Relaxed structures: MoReS3Se

Biaxial strain was applied to a sheet of MoReS3Se in its plane. Positive strain is tensile. Only the atoms relaxed in the strained cells.

A sheet of MoReS3Se, relaxed in PBE (VASP):
6
Lattice="3.1708 0 0 0 5.5643 0 0 0 16.4174" pbc="T T F"
S 0 5.093 6.49
S 1.585 2.304 6.613
Mo 1.585 0.343 8.106
Re 0 3.353 8.106
S 1.585 2.301 9.595
Se 0 5.095 9.927

A sheet of MoReS3Se, relaxed in PBEsol (CP2K):
6
Lattice="3.1258 0 0 0 5.4819 0 0 0 16.4174" pbc="T T F"
S 0 5.011 6.467
S 1.563 2.275 6.606
Mo 1.563 0.332 8.104
Re 0 3.312 8.106
S 1.563 2.272 9.602
Se 0 5.013 9.953

A sheet of MoReS3Se, -1% biaxial strain in its plane, relaxed in PBE (VASP):
6
Lattice="3.1406 0 0 0 5.5125 0 0 0 16.4174" pbc="T T F"
S 0 5.047 6.471
S 1.57 2.281 6.602
Mo 1.57 0.337 8.105
Re 0 3.327 8.106
S 1.57 2.278 9.607
Se 0 5.047 9.947

A sheet of MoReS3Se, -1% biaxial strain in its plane, relaxed in PBEsol (CP2K):
6
Lattice="3.0945 0 0 0 5.427 0 0 0 16.4174" pbc="T T F"
S 0 4.961 6.451
S 1.547 2.252 6.592
Mo 1.547 0.329 8.102
Re 0 3.28 8.106
S 1.547 2.249 9.616
Se 0 4.962 9.97

A sheet of MoReS3Se, -0.5% biaxial strain in its plane, relaxed in PBE (VASP):
6
Lattice="3.1564 0 0 0 5.5403 0 0 0 16.4174" pbc="T T F"
S 0 5.072 6.481
S 1.578 2.293 6.608
Mo 1.578 0.339 8.105
Re 0 3.342 8.106
S 1.578 2.29 9.6
Se 0 5.073 9.937

A sheet of MoReS3Se, -0.5% biaxial strain in its plane, relaxed in PBEsol (CP2K):
6
Lattice="3.1101 0 0 0 5.4544 0 0 0 16.4174" pbc="T T F"
S 0 4.986 6.459
S 1.555 2.263 6.599
Mo 1.555 0.33 8.103
Re 0 3.296 8.106
S 1.555 2.26 9.609
Se 0 4.987 9.962

A sheet of MoReS3Se, +0.5% biaxial strain in its plane, relaxed in PBE (VASP):
6
Lattice="3.1882 0 0 0 5.596 0 0 0 16.4174" pbc="T T F"
S 0 5.121 6.504
S 1.594 2.317 6.621
Mo 1.594 0.348 8.107
Re 0 3.368 8.106
S 1.594 2.315 9.587
Se 0 5.124 9.913

A sheet of MoReS3Se, +0.5% biaxial strain in its plane, relaxed in PBEsol (CP2K):
6
Lattice="3.1414 0 0 0 5.5092 0 0 0 16.4174" pbc="T T F"
S 0 5.035 6.477
S 1.571 2.287 6.613
Mo 1.571 0.334 8.104
Re 0 3.327 8.106
S 1.571 2.284 9.595
Se 0 5.038 9.943

A sheet of MoReS3Se, +1% biaxial strain in its plane, relaxed in PBE (VASP):
6
Lattice="3.204 0 0 0 5.6238 0 0 0 16.4174" pbc="T T F"
S 0 5.145 6.517
S 1.602 2.331 6.626
Mo 1.602 0.354 8.107
Re 0 3.378 8.106
S 1.602 2.328 9.581
Se 0 5.15 9.9

A sheet of MoReS3Se, +1% biaxial strain in its plane, relaxed in PBEsol (CP2K):
6
Lattice="3.157 0 0 0 5.5367 0 0 0 16.4174" pbc="T T F"
S 0 5.06 6.487
S 1.579 2.298 6.619
Mo 1.579 0.337 8.105
Re 0 3.341 8.106
S 1.579 2.296 9.588
Se 0 5.064 9.933
